ZrW2TiSi4 (Pm)

The starting structure is that of TiSi (Pnma), with 1/2 of the Ti replaced by W and 1/4 of the Ti replaced by Zr in one ordered arrangement.

How was it computed?
VASP relaxed the cell in PBE, with PBE PAW potentials (Si, Ti_sv, Zr_sv, W_sv), a 450 eV cutoff, Gaussian smearing of 0.1 eV. That geometry also served for r2SCAN (GPAW). A copy was also relaxed with the machine-learned potential MACE-MPA-0.

Computing times, on virtual CPUs of a shared server
Method | k-points | One run
PBE (VASP) | 8×9×6 | not given
r2SCAN (GPAW) | 8×9×6 | 5.3 min on 8 CPUs
MACE-MPA-0 | n/a | under 1 s on 1 CPU
One run is the wall time to compute the 8-atom cell from scratch, at fixed geometry with those k-points, plus any analysis of its bands, orbitals and charges, which differs between methods.

A machine-learned potential finds that this structure, once disturbed, distorts and gains at least 5 meV per atom. The density of states is a broadened average over interpolated bands, and can be 20% or more from the value at the Fermi level itself. The k-mesh alone can make changes of about 3% in the density of states, so its trend here is hardly resolved.

Where are the atoms?
data_ZrW2TiSi4
_symmetry_space_group_name_H-M 'Pm'
_symmetry_Int_Tables_number 6
_cell_length_a 4.925
_cell_length_b 3.982
_cell_length_c 6.209
_cell_angle_alpha 90
_cell_angle_beta 91.07
_cell_angle_gamma 90
loop_
_atom_site_label
_atom_site_fract_x
_atom_site_fract_y
_atom_site_fract_z
Si1 0.8605 0.5 0.5305
Si2 0.1479 0 0.444
Si3 0.3557 0 0.9683
Si4 0.635 0.5 0.0553
Ti1 0.6357 0 0.3258
Zr1 0.8615 0 0.8225
W1 0.3674 0.5 0.6742
W2 0.1364 0.5 0.1794

What is known of its stability?
At 0 K, MACE-MPA-0 finds it unstable, with imaginary vibration in a supercell of 64 atoms (down to 86i cm⁻¹).

What does the calculation predict?
Property | Method and value
Formation energy (eV/atom) | PBE gives −0.363, MACE-MPA-0 gives −0.389
Volume per atom (Å³) | PBE gives 15.22, MACE-MPA-0 gives 14.96
Bulk modulus (GPa) | MACE-MPA-0 gives 161
Density of states at E_F (states/eV per atom) | PBE gives 0.67, r2SCAN gives 0.61

It has no band gap in PBE, and the states at the Fermi level are mainly W d and Ti d.